Relaxed structures: NbC

In NbC, every Nb atom was replaced by Ti, V, Ta or W. Each began in the structure of NbC, and the atoms and the lattice relaxed within its symmetry.

TiC (P-6m2), unstable to distortion according to a learned potential, relaxed in PBE (Quantum ESPRESSO):
{"group": "P-6m2", "cell": {"a": 3.042, "c": 2.698}, "sites": [["C", "1a", 0, 0, 0], ["Ti", "1d", "1/3", "2/3", 0.5]]}

VC (P-6m2), spin-polarized, relaxed in PBE (Quantum ESPRESSO):
{"group": "P-6m2", "cell": {"a": 2.839, "c": 2.67}, "sites": [["C", "1a", 0, 0, 0], ["V", "1d", "1/3", "2/3", 0.5]]}

WC (P-6m2), held on the lattice of NbC, relaxed in PBE (Quantum ESPRESSO):
{"group": "P-6m2", "cell": {"a": 3.056, "c": 2.879}, "sites": [["C", "1a", 0, 0, 0], ["W", "1d", "1/3", "2/3", 0.5]]}
